Relaxed structures: Ga2Al2N3As

The amount of C in Ga2Al2N3As was varied, by putting it in place of one N atom (site 2 of 3) in cells of 32 and 16 atoms. In each cell the atoms and the lattice relaxed.

Ga2Al2N3As (Pm), relaxed in PBEsol (VASP):
{"group": "Pm", "cell": {"a": 5.454, "b": 3.33, "c": 5.886, "beta": 90.03}, "sites": [["Al", "1b", 0.4853, 0.5, 0.1675], ["Al", "1b", 0.9703, 0.5, 0.8821], ["As", "1a", 0.1332, 0, 0.6558], ["Ga", "1a", 0.5649, 0, 0.6698], ["Ga", "1a", 0.9779, 0, 0.2906], ["N", "1a", 0.6129, 0, 0.3127], ["N", "1b", 0.1266, 0.5, 0.1612], ["N", "1b", 0.6289, 0.5, 0.8603]]}

C substituting for N (site 2 of 3) in Ga2Al2N3As (Pm), 8.33% C, relaxed in PBEsol (VASP):
32
Lattice="-5.5146 0 5.9209 5.503 0 5.9106 -5.5088 6.5487 0.0052" pbc="T T T"
N -2.047 1.675 0.843
As 0.729 0 2.029
Ga -2.401 3.289 1.982
C 3.377 0 4.024
N -2.117 0 4.06
N -2.132 3.247 4.055
Ga -0.121 0 4.19
Ga -5.652 3.269 4.199
Ga -0.144 3.28 4.194
Al -2.832 1.631 4.93
Al 2.654 1.647 4.915
Al -8.34 4.918 4.935
Al -2.855 4.901 4.921
N -4.784 1.652 4.972
N 0.669 1.651 4.975
N -4.84 4.897 4.981
Al -5.71 1.636 6.566
Al -0.192 1.626 6.603
Al -5.701 4.923 6.608
Al -0.202 4.913 6.56
N -2.048 1.634 6.745
N -7.556 4.915 6.75
N -2.053 4.874 6.758
Ga -2.398 0 7.935
Ga 3.139 0 7.859
Ga -2.406 3.259 7.897
As 0.793 0 7.979
As -4.771 3.262 7.972
As 0.738 3.287 7.967
N -2.137 3.301 9.97
Ga -0.161 0 10.107
N -4.789 4.897 10.888

C substituting for N (site 2 of 3) in Ga2Al2N3As (Pm), 16.7% C, relaxed in PBEsol (VASP):
16
Lattice="-5.5674 3.2162 0.0093 5.5674 3.2162 -0.0093 0.0102 -3.2162 -5.9659" pbc="T T T"
Al -0.218 -1.603 -5.333
Al -0.218 1.603 -5.333
N -2.059 1.586 -5.121
N 3.509 1.63 -5.13
Ga 3.188 0 -3.978
Ga -2.39 0 -3.912
As 0.817 0 -3.872
As 0.77 3.216 -3.892
N -2.132 3.216 -1.871
C 3.429 3.216 -1.931
Ga -0.176 0 -1.737
Ga -0.136 3.216 -1.738
Al -2.869 1.604 -0.999
Al 2.699 1.612 -1.009
N 0.717 1.607 -0.941
N 0.717 4.826 -0.941
